Relaxed structures: YNiGe2

In YNiGe2, every Ge atom was replaced by Sn or Pb. Each began in the structure of YNiGe2, and the atoms and the lattice relaxed within its symmetry.

YNiGe2 (Cmcm), relaxed in SG4 (VASP):
{"group": "Cmcm", "cell": {"a": 4.053, "b": 16.562, "c": 4.108}, "sites": [["Ge", "4c", 0, 0.2509, 0.25], ["Ge", "4c", 0, 0.4585, 0.75], ["Ni", "4c", 0, 0.3213, 0.75], ["Y", "4c", 0, 0.1075, 0.75]]}

YNiSn2 (Cmcm), unstable to distortion according to a learned potential, relaxed in PBEsol (VASP):
{"group": "Cmcm", "cell": {"a": 4.237, "b": 18.473, "c": 4.371}, "sites": [["Ni", "4c", 0, 0.3232, 0.75], ["Sn", "4c", 0, 0.2519, 0.25], ["Sn", "4c", 0, 0.4538, 0.75], ["Y", "4c", 0, 0.1102, 0.75]]}

YNiSn2 (Cmcm), unstable to distortion according to a learned potential, relaxed in SG4 (VASP):
{"group": "Cmcm", "cell": {"a": 4.227, "b": 18.528, "c": 4.367}, "sites": [["Ni", "4c", 0, 0.3236, 0.75], ["Sn", "4c", 0, 0.2519, 0.25], ["Sn", "4c", 0, 0.454, 0.75], ["Y", "4c", 0, 0.1101, 0.75]]}

YNiPb2 (Cmcm), unstable to distortion according to a learned potential, relaxed in PBEsol (VASP):
{"group": "Cmcm", "cell": {"a": 4.319, "b": 18.31, "c": 4.754}, "sites": [["Ni", "4c", 0, 0.3201, 0.75], ["Pb", "4c", 0, 0.2568, 0.25], ["Pb", "4c", 0, 0.4543, 0.75], ["Y", "4c", 0, 0.1114, 0.75]]}

YNiPb2 (Cmcm), unstable to distortion according to a learned potential, relaxed in SG4 (VASP):
{"group": "Cmcm", "cell": {"a": 4.313, "b": 18.382, "c": 4.741}, "sites": [["Ni", "4c", 0, 0.3205, 0.75], ["Pb", "4c", 0, 0.2565, 0.25], ["Pb", "4c", 0, 0.4543, 0.75], ["Y", "4c", 0, 0.1116, 0.75]]}

YNiSn2 (Cmcm), held on the lattice of YNiGe2, relaxed in r2SCAN (VASP):
{"group": "Cmcm", "cell": {"a": 4.102, "b": 16.691, "c": 4.106}, "sites": [["Ni", "4c", 0, 0.3213, 0.75], ["Sn", "4c", 0, 0.2502, 0.25], ["Sn", "4c", 0, 0.455, 0.75], ["Y", "4c", 0, 0.1065, 0.75]]}

YNiSn2 (Cmcm), held on the lattice of YNiGe2, relaxed in PBEsol (VASP):
{"group": "Cmcm", "cell": {"a": 4.057, "b": 16.536, "c": 4.114}, "sites": [["Ni", "4c", 0, 0.3211, 0.75], ["Sn", "4c", 0, 0.2511, 0.25], ["Sn", "4c", 0, 0.4555, 0.75], ["Y", "4c", 0, 0.1064, 0.75]]}

YNiSn2 (Cmcm), held on the lattice of YNiGe2, relaxed in SG4 (VASP):
{"group": "Cmcm", "cell": {"a": 4.052, "b": 16.561, "c": 4.108}, "sites": [["Ni", "4c", 0, 0.3213, 0.75], ["Sn", "4c", 0, 0.2511, 0.25], ["Sn", "4c", 0, 0.4556, 0.75], ["Y", "4c", 0, 0.1064, 0.75]]}
